Orthorhombic BaSrFe4 from first principles

The starting structure is that of BaSrSi4 (C2221), with Si replaced by Fe.

VASP relaxed the atoms and the lattice in PBE, with PBE PAW potentials (Fe_pv, Sr_sv, Ba_sv_GW), a 520 eV cutoff, Gaussian smearing of 0.1 eV and 4×4×4 k-points along the computed cell's own vectors. The spins are collinear and spin–orbit coupling is left out, so no moment has an orbital part. An atom's moment is the part within a sphere round it, so the atoms' moments needn't add up to the cell's. In a test, such moments on V to Ni lay typically 0.2 to 0.4 μB from measured ordered moments. In a test, a search of spin orders like the one below ended with antiparallel spins for three in four known antiferromagnets, and with parallel ones for seven in eight ferromagnets.

Computing times, on virtual CPUs of a shared Intel Xeon server
Method | k-points | Work | Runs | Total CPU time
PBE (VASP) | 4×4×4 | 1 cell of 12 atoms, relaxed | 12 | 30 h
A total includes any relaxation, mostly from another method's geometry, and further runs for band edges, spin states, other properties or references, whose cells and meshes can differ.

The PBE formation energy is against the pure elements, each relaxed by the same method, and has no fitted corrections. In a test on known compounds, such values lay typically 0.05 eV per atom from measured enthalpies, and over 0.18 in one case of ten.

Net spin moment of the 12-atom cell: PBE gives 0.00 μB
Formation energy: PBE gives 0.588 eV/atom
Volume: PBE gives 21.46 Å³ per atom

In PBE the state given has antiparallel spins that cancel, and no gap or one of under 0.1 eV. Its spins started with sizes of 3 μB on Fe. The crystal was first relaxed from a start with parallel spins, and two other patterns of signs were then tried at that geometry. The lower lay 28 meV per atom of Fe below the first state, so it was relaxed in its turn and is the one given. The first had parallel spins, with a net moment of 3.66 μB for this cell. An order that wasn't tried may lie lower. The relaxation kept the symmetry of the atoms and their starting spins. Any distortions of under 0.02 Å were then averaged out.

As the formation energy is positive, the crystal is unstable against its elements in this method.

The crystal is orthorhombic (C2221). Its 12-atom cell in extended XYZ format, in Å:
12
Lattice="4.4945 -4.5828 0 4.4945 4.5828 0 0 0 6.2527" pbc="T T T"
Fe 2.508 -1.116 2.982
Fe 6.481 1.116 6.109
Fe 3.361 2.532 1.735
Fe 5.628 -2.532 4.861
Fe 6.481 -1.116 0.144
Fe 3.361 -2.532 4.518
Fe 2.508 1.116 3.27
Fe 5.628 2.532 1.391
Sr 3.379 0 0
Sr 5.61 0 3.126
Ba 4.494 3.409 4.689
Ba 4.494 -3.409 1.563

Spin moments in μB, in the same order of atoms:
PBE: −1.69 −1.69 1.88 1.88 1.69 −1.88 1.69 −1.88 0.00 0.00 0.00 0.00